Relaxed structures: Ga5Al2As7

One point defect at a time was put into Ga5Al2As7: Ga vacancy (site 4 of 5); As vacancy (site 2 of 7); As interstitial. The perfect cell has 42 atoms. Its lattice was held, and the atoms relaxed.

Ga5Al2As7 (Cm), relaxed in PBEsol (VASP):
{"group": "Cm", "cell": {"a": 6.944, "b": 4.009, "c": 23.009, "beta": 95.77}, "sites": [["Al", "2a", 0.0714, 0.5, 0.7141], ["Al", "2a", 0.2142, 0.5, 0.1427], ["As", "2a", 0.0357, 0, 0.1072], ["As", "2a", 0.1071, 0.5, 0.8215], ["As", "2a", 0.1787, 0, 0.5356], ["As", "2a", 0.2503, 0.5, 0.2502], ["As", "2a", 0.3214, 0, 0.9643], ["As", "2a", 0.3929, 0.5, 0.6785], ["As", "2a", 0.464, 0, 0.393], ["Ga", "2a", 0.1425, 0, 0.4285], ["Ga", "2a", 0.2857, 0, 0.8574], ["Ga", "2a", 0.3573, 0.5, 0.5713], ["Ga", "2a", 0.429, 0, 0.286], ["Ga", "2a", 0.5, 0.5, 0.9999]]}

A neutral Ga vacancy (site 4 of 5) in Ga5Al2As7 (Cm), 42-atom cell, spin-polarized, relaxed in PBEsol (VASP):
41
Lattice="6.0133 -3.4718 0 -6.0133 -3.4718 0 2.0044 -1.1573 -22.8922" pbc="T T T"
Ga -4.01 -4.628 -22.871
Ga 0 -4.629 -22.86
Ga 4.007 -4.629 -22.871
As -2.008 -3.47 -22.038
As 2.008 -3.469 -22.038
As 6.013 -3.476 -22.038
Ga -2.005 -3.471 -19.562
Ga 2.007 -3.47 -19.562
Ga 6.013 -3.475 -19.562
As -1.992 -5.781 -18.735
As 1.994 -5.781 -18.738
As 0.001 -2.328 -18.735
Al -1.938 -5.752 -16.235
Al 1.944 -5.751 -16.237
Al 0.003 -2.39 -16.235
As 4.012 -4.631 -15.519
As 2.008 -1.159 -15.519
As 0.004 -4.631 -15.224
Ga -4.01 -4.626 -13.045
Ga 4.006 -4.63 -13.045
As -0.003 -6.738 -12.385
As -1.826 -3.575 -12.382
As 1.825 -3.572 -12.385
Ga -0.002 -6.929 -9.935
Ga -1.995 -3.477 -9.933
Ga 1.991 -3.477 -9.935
As 2.004 -5.786 -9.07
As -0.001 -2.312 -9.07
As 4.006 -2.315 -9.07
Ga 2.01 -5.79 -6.608
Ga -0.001 -2.307 -6.608
Ga 4.002 -2.318 -6.608
As -0.001 -4.629 -5.776
As 4.008 -4.629 -5.76
As 2.004 -1.157 -5.76
Al -4.008 -4.629 -3.283
Al -0.001 -4.628 -3.293
Al 4.009 -4.63 -3.283
As 0 -6.942 -2.455
As 2.003 -3.473 -2.455
As -2.003 -3.473 -2.448

A neutral As vacancy (site 2 of 7) in Ga5Al2As7 (Cm), 42-atom cell, spin-polarized, relaxed in PBEsol (VASP):
41
Lattice="6.0133 -3.4718 0 -6.0133 -3.4718 0 2.0044 -1.1573 -22.8922" pbc="T T T"
As -1.983 -3.484 -22.153
As 5.99 -3.484 -22.153
As 2.003 -3.446 -22.153
Ga -1.999 -3.475 -19.681
Ga 2.002 -3.462 -19.68
Ga 6.004 -3.475 -19.68
As -2.005 -5.784 -18.827
As 2.003 -5.785 -18.849
As -0.002 -2.315 -18.827
Al 2.002 -5.785 -16.359
Al -2.001 -5.785 -16.344
Al 0 -2.318 -16.344
As -4.009 -4.627 -15.516
As 0.003 -4.631 -15.494
As 4.007 -4.63 -15.516
Ga -4.007 -4.628 -13.038
Ga 0.003 -4.631 -13.005
Ga 4.009 -4.631 -13.038
As -2.014 -3.466 -12.189
As 2.018 -3.466 -12.187
As 6.015 -3.487 -12.187
Ga 0.006 -6.944 -9.707
Ga -2.008 -3.47 -9.711
Ga 2.008 -3.477 -9.707
As -1.973 -5.769 -8.866
As 0.001 -2.351 -8.866
As 1.978 -5.771 -8.846
Ga -1.817 -5.659 -6.376
Ga -0.017 -2.541 -6.376
Ga 1.77 -5.651 -6.345
As 4.004 -4.622 -5.738
As 1.996 -1.157 -5.738
Al 0.017 -4.639 -3.69
Al 4.019 -4.633 -3.301
Al 2.013 -1.164 -3.301
As 0.009 -6.881 -2.579
As -1.934 -3.513 -2.585
As 1.955 -3.511 -2.579
Ga -0.001 -6.9 -0.1
Ga -1.968 -3.493 -0.104
Ga 1.966 -3.493 -0.1

A neutral As interstitial in Ga5Al2As7 (Cm), 42-atom cell, spin-polarized, relaxed in PBEsol (VASP):
43
Lattice="6.0133 -3.4718 0 -6.0133 -3.4718 0 2.0044 -1.1573 -22.8922" pbc="T T T"
As 1.96 -3.499 -22.179
As -0.017 -6.932 -22.134
As -2.006 -3.493 -22.133
Ga 1.918 -3.524 -19.766
Ga -0.035 -6.917 -19.702
Ga -2 -3.516 -19.699
As 2.03 -5.824 -18.906
As 3.886 -2.387 -18.939
As -0.015 -2.273 -18.916
As -0.232 -4.756 -16.821
Al 3.749 -2.465 -16.452
Al 2.092 -5.763 -16.435
Al 0.068 -2.254 -16.448
As 4.092 -4.682 -15.499
As -4.015 -4.541 -15.488
As 0.947 -4.095 -14.8
Ga 3.95 -4.642 -13.016
Ga 1.961 -1.203 -13.006
Ga -0.074 -4.67 -12.735
As -2.094 -3.471 -12.16
As 5.967 -3.547 -12.158
As 2.008 -3.471 -12.052
Ga -2.021 -3.456 -9.721
Ga 6.017 -3.49 -9.717
Ga 2.059 -3.44 -9.636
As -1.959 -5.757 -8.889
As 1.998 -5.779 -8.918
As 0.002 -2.324 -8.921
Ga -1.993 -5.776 -6.465
Ga 1.994 -5.793 -6.489
Ga -0.014 -2.321 -6.493
As 0.008 -4.626 -5.676
As 4 -4.628 -5.702
As 1.992 -1.166 -5.703
Al 3.996 -4.629 -3.262
Al 1.98 -1.171 -3.264
Al -0.001 -4.636 -3.243
As -2.025 -3.481 -2.515
As 1.998 -3.478 -2.455
As 5.999 -3.479 -2.46
Ga -2.037 -3.488 -0.091
Ga 1.994 -3.485 -0.016
Ga 5.995 -3.478 -0.019
